Relaxed structures: Fe2IrPd

Biaxial strain was applied to Fe2IrPd in the (001) plane. Positive strain is tensile. The atoms and the rest of the lattice relaxed, so that the only stress is the imposed one.

Fe2IrPd (P4/mmm), spin-polarized, relaxed in PBE (VASP):
{"group": "P4/mmm", "cell": {"a": 2.752, "c": 7.169}, "sites": [["Fe", "2g", 0, 0, 0.2592], ["Ir", "1d", 0.5, 0.5, 0.5], ["Pd", "1c", 0.5, 0.5, 0]]}

Fe2IrPd (P4/mmm), -1.6% biaxial strain in the (001) plane, spin-polarized, relaxed in PBE (VASP):
{"group": "P4/mmm", "cell": {"a": 2.708, "c": 7.295}, "sites": [["Fe", "2g", 0, 0, 0.2593], ["Ir", "1d", 0.5, 0.5, 0.5], ["Pd", "1c", 0.5, 0.5, 0]]}

Fe2IrPd (P4/mmm), -0.8% biaxial strain in the (001) plane, spin-polarized, relaxed in PBE (VASP):
{"group": "P4/mmm", "cell": {"a": 2.73, "c": 7.232}, "sites": [["Fe", "2g", 0, 0, 0.2593], ["Ir", "1d", 0.5, 0.5, 0.5], ["Pd", "1c", 0.5, 0.5, 0]]}

Fe2IrPd (P4/mmm), +0.8% biaxial strain in the (001) plane, spin-polarized, relaxed in PBE (VASP):
{"group": "P4/mmm", "cell": {"a": 2.774, "c": 7.106}, "sites": [["Fe", "2g", 0, 0, 0.2592], ["Ir", "1d", 0.5, 0.5, 0.5], ["Pd", "1c", 0.5, 0.5, 0]]}

Fe2IrPd (P4/mmm), +1.6% biaxial strain in the (001) plane, spin-polarized, relaxed in PBE (VASP):
{"group": "P4/mmm", "cell": {"a": 2.796, "c": 7.039}, "sites": [["Fe", "2g", 0, 0, 0.2592], ["Ir", "1d", 0.5, 0.5, 0.5], ["Pd", "1c", 0.5, 0.5, 0]]}

Fe2IrPd (P4/mmm), +1.6% biaxial strain in the (001) plane, other dimensions held, spin-polarized, relaxed in PBE (VASP):
{"group": "P4/mmm", "cell": {"a": 2.796, "c": 7.169}, "sites": [["Fe", "2g", 0, 0, 0.2602], ["Ir", "1d", 0.5, 0.5, 0.5], ["Pd", "1c", 0.5, 0.5, 0]]}
